Computed properties of TiNb3S5Se3 (P3m1)

TiNb3S5Se3 was built from TiSn3S5Se3 (P3m1; itself made from SnS2 by substitution) by replacing Sn by Nb.

Method
The DFT code relaxed the cell in rVV10, with the DFT code's soft PAW datasets, plane waves to 420 eV, Gaussian smearing of 0.1 eV. That geometry also served for the hybrid HSE06. A copy was also relaxed with r2SCAN+rVV10.

Computing times, on virtual CPUs of a shared AMD EPYC server
Method | k-points | One run
rVV10 | 10×10×2 | 52 s on 1 CPU
r2SCAN+rVV10 | 10×10×2 | 54 s on 1 CPU
HSE06 | 10×10×2 | 2 min on 8 CPUs
One run is the wall time to compute the 12-atom cell from scratch, at fixed geometry with those k-points, plus any analysis of its bands, orbitals and charges, which differs between methods.

The formation energy's elemental references include the S8 molecule. HSE06 tends to make a metal's bands too wide and its moments too large, so a GGA is often nearer to measurement. The density of states is a broadened average over interpolated bands, and can be 20% or more from the value at the Fermi level itself. The geometry comes from the rVV10 functional, which tends to make lattice constants too large, by up to about 3%.

Structure
Trigonal, P3m1 (No. 156), with a = 3.458 Å, c = 24.442 Å
S 1c (2/3, 1/3, 0.3696), 1b (1/3, 2/3, 0.1235), 1a (0, 0, 0.9984), 1c (2/3, 1/3, 0.8793), 1a (0, 0, 0.7541)
Ti 1b (1/3, 2/3, 0.3136)
Se 1a (0, 0, 0.2462), 1b (1/3, 2/3, 0.6324), 1a (0, 0, 0.4925)
Nb 1c (2/3, 1/3, 0.0610), 1b (1/3, 2/3, 0.8168), 1c (2/3, 1/3, 0.5625)

Properties
Property | rVV10 | HSE06 | r2SCAN+rVV10
Formation energy (eV/atom) | −1.076 | n/a | −1.228
Volume per atom (Å³) | 21.09 | n/a | 20.64
Bulk modulus (GPa) | 44 | n/a | 43
Density of states within 0.4 eV of E_F (states/eV per atom) | 0.53 | 0.42 | 0.48

It has no band gap in rVV10, and the states at the Fermi level are mainly Nb d. It has none in HSE06 either.

Stability
At 0 K, r2SCAN+rVV10 finds no imaginary vibration at the zone centre.